Crystal record: V2Tl (I4/mmm)

V2Tl was derived from Nb2In (I4/mmm) by replacing In by Tl, then replacing Nb by V.

r2SCAN: meta-GGA DFT (our DFT code), gave the structure
HSE06: hybrid DFT (our DFT code), relaxed for itself
PBEsol: plane-wave DFT (our DFT code), relaxed for itself

Computing times, on virtual CPUs of a shared AMD EPYC server
Method | k-points | One run
r2SCAN (our DFT code) | 12×12×12 | 28 s on 1 CPU
r2SCAN (VASP) | 12×12×12 | not given
PBEsol (our DFT code) | 12×12×12 | 20 s on 1 CPU
rSCAN (VASP) | 12×12×12 | not given
MS1 (VASP) | 12×12×12 | not given
HSE06 (our DFT code) | 10×10×10 | 22 s on 4 CPUs
HISS (our DFT code) | 10×10×10 | 30 s on 4 CPUs
RPA@r2SCAN (VASP) | n/a | not given
PBEsol+DMFT (w2dynamics) | 16×16×16 | not given
One run is the wall time to compute the 3-atom cell from scratch, at fixed geometry with those k-points, plus any analysis of its bands, orbitals and charges, which differs between methods. The RPA's time for a cell covers about twenty starts of its program, on the primitive cell and several k-meshes, which count as one run. DMFT's k-points and times are for primitive cells, which can have fewer atoms, and one run covers its bands and all the iterations of its loop.

HSE06 tends to make a metal's bands too wide and its moments too large, so a GGA is often nearer to measurement. The density of states is a broadened average over interpolated bands, and can be 20% or more from the value at the Fermi level itself.

The crystal is tetragonal (I4/mmm). Its primitive cell in JSON:
{"lattice_angstrom": [[0.0, -3.2176, 0.0], [-3.2176, 0.0, 0.0], [1.6088, -1.6088, -4.7094]], "species": ["V", "V", "Tl"], "fractional": [[0.3068, 0.6932, 0.3864], [0.6932, 0.3068, 0.6136], [0.0, 0.0, 0.0]]}

At 0 K, r2SCAN finds no imaginary vibration at the zone centre. In r2SCAN it is unstable against its elements. The RPA's numerical error is about 5 meV per atom in a crystal with a clear gap and 15 in one without, or at times three times that, so it doesn't resolve smaller differences. In RPA@r2SCAN (VASP), at the r2SCAN geometry, this crystal's formation energy from the elements is 0.205 eV/atom.

Formation energy (eV/atom): r2SCAN gives 0.242, HSE06 gives 0.201, PBEsol gives 0.225
Volume per atom (Å³): r2SCAN gives 16.25, HSE06 gives 16.05, PBEsol gives 15.92
Bulk modulus (GPa): HSE06 gives 149, PBEsol gives 145
Density of states at E_F (states/eV per atom): r2SCAN gives 0.64, HSE06 gives 0.44, PBEsol gives 0.69
Shear modulus (GPa): PBEsol gives 85
Debye temperature from elasticity (K): PBEsol gives 372

It has no band gap in r2SCAN, and the states at the Fermi level are mainly V d. It has none in HSE06 or HISS either. The machine-learned potential MACE-MPA-0 disagrees on the shear modulus, giving 50 GPa. Dynamical mean-field theory (PBEsol+DMFT in w2dynamics; U = 4.9 eV and J = 0.64 eV on V d) describes the paramagnet at 600 K. Such results depend on U and J. The paramagnet is a Fermi liquid. It has a mass enhancement of 1.4 and no large unscreened d moment.